Relaxed structures: TiPt9Pd2

In TiPt9Pd2, one Pd atom in 4 was replaced by Cd or In. All runs used one cell of 24 atoms, in which the atoms and the lattice relaxed.

Cd substituting for Pd in TiPt9Pd2 (P4/mmm), 1 in 4, relaxed in r2SCAN:
{"group": "I4mm", "cell": {"a": 5.563, "c": 23.683}, "sites": [["Cd", "2a", 0, 0, 0.1669], ["Pd", "2a", 0, 0, 0.3325], ["Pd", "2a", 0, 0, 0.6675], ["Pd", "2a", 0, 0, 0.8345], ["Pt", "4b", 0, 0.5, 0.165], ["Pt", "4b", 0, 0.5, 0.3354], ["Pt", "4b", 0, 0.5, 0.4995], ["Pt", "8c", 0.2481, 0.2481, 0.7509], ["Pt", "8c", 0.2483, 0.2483, 0.5795], ["Pt", "8c", 0.2498, 0.2498, 0.4195], ["Ti", "2a", 0, 0, 0.0005], ["Ti", "2a", 0, 0, 0.4986]]}

Cd substituting for Pd in TiPt9Pd2 (P4/mmm), 1 in 4, relaxed in PBEsol:
{"group": "I4mm", "cell": {"a": 5.528, "c": 23.538}, "sites": [["Cd", "2a", 0, 0, 0.1668], ["Pd", "2a", 0, 0, 0.3325], ["Pd", "2a", 0, 0, 0.6676], ["Pd", "2a", 0, 0, 0.8343], ["Pt", "4b", 0, 0.5, 0.1653], ["Pt", "4b", 0, 0.5, 0.3352], ["Pt", "4b", 0, 0.5, 0.4995], ["Pt", "8c", 0.2482, 0.2482, 0.7509], ["Pt", "8c", 0.2482, 0.2482, 0.5798], ["Pt", "8c", 0.2498, 0.2498, 0.4192], ["Ti", "2a", 0, 0, 0.0004], ["Ti", "2a", 0, 0, 0.4988]]}

Cd substituting for Pd in TiPt9Pd2 (P4/mmm), 1 in 4, relaxed in HSE06:
{"group": "I4mm", "cell": {"a": 5.551, "c": 23.592}, "sites": [["Cd", "2a", 0, 0, 0.1669], ["Pd", "2a", 0, 0, 0.3328], ["Pd", "2a", 0, 0, 0.6672], ["Pd", "2a", 0, 0, 0.8347], ["Pt", "4b", 0, 0.5, 0.1645], ["Pt", "4b", 0, 0.5, 0.336], ["Pt", "4b", 0, 0.5, 0.4994], ["Pt", "8c", 0.2482, 0.2482, 0.751], ["Pt", "8c", 0.2484, 0.2484, 0.5791], ["Pt", "8c", 0.2498, 0.2498, 0.4198], ["Ti", "2a", 0, 0, 0.0006], ["Ti", "2a", 0, 0, 0.4985]]}

In substituting for Pd in TiPt9Pd2 (P4/mmm), 1 in 4, relaxed in r2SCAN:
{"group": "I4mm", "cell": {"a": 5.563, "c": 23.729}, "sites": [["In", "2a", 0, 0, 0.1677], ["Pd", "2a", 0, 0, 0.3328], ["Pd", "2a", 0, 0, 0.6673], ["Pd", "2a", 0, 0, 0.8345], ["Pt", "4b", 0, 0.5, 0.165], ["Pt", "4b", 0, 0.5, 0.3355], ["Pt", "4b", 0, 0.5, 0.4994], ["Pt", "8c", 0.2483, 0.2483, 0.751], ["Pt", "8c", 0.2489, 0.2489, 0.5794], ["Pt", "8c", 0.2499, 0.2499, 0.4195], ["Ti", "2a", 0, 0, 0], ["Ti", "2a", 0, 0, 0.4983]]}

In substituting for Pd in TiPt9Pd2 (P4/mmm), 1 in 4, relaxed in PBEsol:
{"group": "I4mm", "cell": {"a": 5.53, "c": 23.589}, "sites": [["In", "2a", 0, 0, 0.1675], ["Pd", "2a", 0, 0, 0.3328], ["Pd", "2a", 0, 0, 0.6674], ["Pd", "2a", 0, 0, 0.8345], ["Pt", "4b", 0, 0.5, 0.1652], ["Pt", "4b", 0, 0.5, 0.3353], ["Pt", "4b", 0, 0.5, 0.4993], ["Pt", "8c", 0.2481, 0.2481, 0.7511], ["Pt", "8c", 0.2487, 0.2487, 0.5796], ["Pt", "8c", 0.2499, 0.2499, 0.4192], ["Ti", "2a", 0, 0, 0.4985], ["Ti", "2a", 0, 0, 0.9999]]}

In substituting for Pd in TiPt9Pd2 (P4/mmm), 1 in 4, relaxed in HSE06:
{"group": "I4mm", "cell": {"a": 5.547, "c": 23.667}, "sites": [["In", "2a", 0, 0, 0.1678], ["Pd", "2a", 0, 0, 0.3332], ["Pd", "2a", 0, 0, 0.667], ["Pd", "2a", 0, 0, 0.8347], ["Pt", "4b", 0, 0.5, 0.1645], ["Pt", "4b", 0, 0.5, 0.336], ["Pt", "4b", 0, 0.5, 0.4993], ["Pt", "8c", 0.2485, 0.2485, 0.751], ["Pt", "8c", 0.2491, 0.2491, 0.579], ["Pt", "8c", 0.2499, 0.2499, 0.4199], ["Ti", "2a", 0, 0, 0.0002], ["Ti", "2a", 0, 0, 0.4983]]}
